Relaxed structures: NbMoSe2S2

One point defect at a time was put into NbMoSe2S2: S vacancy (next to 3 Nb); Mo-on-Nb antisite; Se-on-Mo antisite. The perfect cell has 24 atoms. Its lattice was held, and the atoms relaxed.

A neutral S vacancy (next to 3 Nb) in NbMoSe2S2 (P3m1), 24-atom cell, relaxed in PBE+D3(BJ) (VASP):
{"group": "P3m1", "cell": {"a": 6.573, "c": 12.299}, "sites": [["Mo", "1a", 0, 0, 0.9899], ["Mo", "3d", 0.5, 0, 0.9905], ["Nb", "1b", "1/3", "2/3", 0.5066], ["Nb", "3d", 0.36, 0.18, 0.5088], ["S", "1b", "1/3", "2/3", 0.8681], ["S", "3d", 0.0037, 0.5018, 0.6374], ["S", "3d", 0.3335, 0.1667, 0.868], ["Se", "1a", 0, 0, 0.386], ["Se", "1b", "1/3", "2/3", 0.1271], ["Se", "3d", 0.3322, 0.1661, 0.1274], ["Se", "3d", 0.5011, 0.0021, 0.3631]]}

A neutral Mo-on-Nb antisite in NbMoSe2S2 (P3m1), 24-atom cell, relaxed in PBE+D3(BJ) (VASP):
{"group": "P3m1", "cell": {"a": 6.573, "c": 12.299}, "sites": [["Mo", "1a", 0, 0, 0.5099], ["Mo", "1c", "2/3", "1/3", 0.9898], ["Mo", "3d", 0.1666, 0.3333, 0.9895], ["Nb", "3d", 0.5037, 0.0074, 0.5114], ["S", "1a", 0, 0, 0.8675], ["S", "1c", "2/3", "1/3", 0.6391], ["S", "3d", 0.165, 0.33, 0.6337], ["S", "3d", 0.5001, 0.0001, 0.8677], ["Se", "1a", 0, 0, 0.1268], ["Se", "1c", "2/3", "1/3", 0.366], ["Se", "3d", 0.0002, 0.5001, 0.1268], ["Se", "3d", 0.1655, 0.331, 0.3712]]}

A neutral Se-on-Mo antisite in NbMoSe2S2 (P3m1), 24-atom cell, relaxed in PBE+D3(BJ) (VASP):
24
Lattice="5.6922 3.2864 0 -5.6922 3.2864 0 0 0 12.2994" pbc="T T T"
Se -1.025 4.93 1.543
Se -1.117 1.643 1.637
Se -3.872 3.187 1.594
Se 1.82 3.386 1.594
Se -1.905 3.289 4.529
Se 3.787 3.284 4.529
Se 0.936 4.93 4.545
Se 0.935 1.643 4.559
Nb -0.985 1.643 6.293
Nb -3.781 3.284 6.294
Nb 1.911 3.289 6.294
Nb -0.971 4.93 6.291
S 0.937 1.643 7.816
S -1.898 3.29 7.849
S 3.794 3.283 7.849
S 0.933 4.93 7.829
S -3.805 3.113 10.552
S 1.887 3.46 10.552
S -1.009 4.93 10.679
S -0.994 1.643 10.756
Se 1.594 1.643 12.044
Mo 0.876 4.93 12.149
Mo -1.976 3.224 12.18
Mo 3.717 3.349 12.18
